Relaxed structures: BiRuFe2O6

In BiRuFe2O6 at 5 GPa, every Fe atom was replaced by Al, Sc or Ti. Each began in the structure of BiRuFe2O6, and the atoms and the lattice relaxed at 5 GPa within its symmetry.

BiRuAl2O6 (R3), at 5 GPa, spin-polarized, relaxed in PBEsol (VASP):
{"group": "R3", "cell": {"a": 5.158, "c": 13.242}, "sites": [["Al", "3a", 0, 0, 0.2089], ["Al", "3a", 0, 0, 0.7222], ["Bi", "3a", 0, 0, 0.984], ["O", "9b", 0.0572, 0.7154, 0.7886], ["O", "9b", 0.1097, 0.3469, 0.2855], ["Ru", "3a", 0, 0, 0.5164]]}

BiRuSc2O6 (R3), at 5 GPa, spin-polarized, relaxed in PBEsol (VASP):
{"group": "R3", "cell": {"a": 5.392, "c": 14.299}, "sites": [["Bi", "3a", 0, 0, 0.0053], ["O", "9b", 0.0017, 0.6841, 0.8805], ["O", "9b", 0.0295, 0.4152, 0.0521], ["Ru", "3a", 0, 0, 0.4786], ["Sc", "3a", 0, 0, 0.2742], ["Sc", "3a", 0, 0, 0.7902]]}

BiRuTi2O6 (R3), at 5 GPa, relaxed in PBEsol (VASP):
{"group": "R3", "cell": {"a": 5.422, "c": 12.977}, "sites": [["Bi", "3a", 0, 0, 0.9694], ["O", "9b", 0.0122, 0.64, 0.461], ["O", "9b", 0.0838, 0.3369, 0.2863], ["Ru", "3a", 0, 0, 0.5235], ["Ti", "3a", 0, 0, 0.1979], ["Ti", "3a", 0, 0, 0.7212]]}
